Relaxed structures: SiO2

In SiO2, every Si atom was replaced by C, Ti or Ge. Each began in the structure of SiO2, and the atoms and the lattice relaxed within its symmetry.

SiO2 (P6322), relaxed in PBEsol (VASP):
{"group": "P6_322", "cell": {"a": 5.077, "c": 8.602}, "sites": [["O", "2c", "1/3", "2/3", 0.25], ["O", "6g", 0, 0.4164, 0], ["Si", "4f", "1/3", "2/3", 0.0628]]}

SiO2 (P6322), relaxed in WC (SIESTA):
{"group": "P6_322", "cell": {"a": 4.987, "c": 8.63}, "sites": [["O", "2c", "1/3", "2/3", 0.25], ["O", "6g", 0, 0.393, 0], ["Si", "4f", "1/3", "2/3", 0.0627]]}

CO2 (P6322), unstable to distortion according to a learned potential, relaxed in PBEsol (VASP):
{"group": "P6_322", "cell": {"a": 4.081, "c": 7.289}, "sites": [["C", "4f", "1/3", "2/3", 0.0628], ["O", "2c", "1/3", "2/3", 0.25], ["O", "6g", 0, 0.3551, 0]]}

CO2 (P6322), unstable to distortion according to a learned potential, relaxed in WC (SIESTA):
{"group": "P6_322", "cell": {"a": 4.085, "c": 7.325}, "sites": [["C", "4f", "1/3", "2/3", 0.0624], ["O", "2c", "1/3", "2/3", 0.25], ["O", "6g", 0, 0.3512, 0]]}

TiO2 (P63/mmc), relaxed in WC (SIESTA):
{"group": "P6_3/mmc", "cell": {"a": 5.892, "c": 9.598}, "sites": [["O", "2c", "1/3", "2/3", 0.25], ["O", "6g", 0, 0.5, 0], ["Ti", "4f", "1/3", "2/3", 0.0622]]}

GeO2 (P6322), unstable to distortion according to a learned potential, relaxed in PBEsol (VASP):
{"group": "P6_322", "cell": {"a": 5.143, "c": 9.215}, "sites": [["Ge", "4f", "1/3", "2/3", 0.0631], ["O", "2c", "1/3", "2/3", 0.25], ["O", "6g", 0, 0.3598, 0]]}

GeO2 (P6322), unstable to distortion according to a learned potential, relaxed in WC (SIESTA):
{"group": "P6_322", "cell": {"a": 5.078, "c": 9.297}, "sites": [["Ge", "4f", "1/3", "2/3", 0.0627], ["O", "2c", "1/3", "2/3", 0.25], ["O", "6g", 0, 0.3423, 0]]}
